Relaxed structures: PtAuAg2

Superlattices of PtAuAg2 and NiAuAg2 were built with (11-20) interfaces. Each has n planes of Pt and then n of Ni, and n was varied. Each stands free: its atoms and lattice relaxed, so the two kinds of layer share one in-plane lattice. The two pure crystals are given unstrained, in the same structure.

PtAuAg2 (R3m), relaxed in r2SCAN (VASP):
{"group": "R3m", "cell": {"a": 2.836, "c": 28.719}, "sites": [["Ag", "3a", 0, 0, 0.4987], ["Ag", "3a", 0, 0, 0.7485], ["Au", "3a", 0, 0, 0.2499], ["Pt", "3a", 0, 0, 0.0003]]}

NiPtAu2Ag4 (Pm), 1 + 1 superlattice, relaxed in PBEsol (VASP):
{"group": "Pm", "cell": {"a": 4.82, "b": 2.826, "c": 9.378, "beta": 100.64}, "sites": [["Ag", "1a", 0.2513, 0, 0.7571], ["Ag", "1a", 0.5016, 0, 0.5035], ["Ag", "1b", 0.0013, 0.5, 0.5032], ["Ag", "1b", 0.7603, 0.5, 0.7633], ["Au", "1a", 0.7491, 0, 0.2462], ["Au", "1b", 0.2419, 0.5, 0.2407], ["Ni", "1a", 0.0004, 0, 0.0025], ["Pt", "1b", 0.4994, 0.5, 0.9996]]}

NiPtAu2Ag4 (Pc), 2 + 2 superlattice, spin-polarized, relaxed in PBEsol (VASP):
{"group": "Pc", "cell": {"a": 9.351, "b": 5.585, "c": 4.877, "beta": 99.66}, "sites": [["Ag", "2a", 0.2371, 0.3801, 0.2501], ["Ag", "2a", 0.2424, 0.1263, 0.7456], ["Ag", "2a", 0.4966, 0.3755, 0.9992], ["Ag", "2a", 0.4966, 0.1264, 0.4992], ["Au", "2a", 0.7537, 0.1259, 0.2525], ["Au", "2a", 0.7595, 0.3793, 0.749], ["Ni", "2a", 0.9975, 0.37, 0.499], ["Pt", "2a", 0.0004, 0.1307, 0.0001]]}

NiAuAg2 (R3m), spin-polarized, relaxed in r2SCAN (VASP):
{"group": "R3m", "cell": {"a": 2.836, "c": 27.143}, "sites": [["Ag", "3a", 0, 0, 0.4989], ["Ag", "3a", 0, 0, 0.7435], ["Au", "3a", 0, 0, 0.2556], ["Ni", "3a", 0, 0, 0.9992]]}
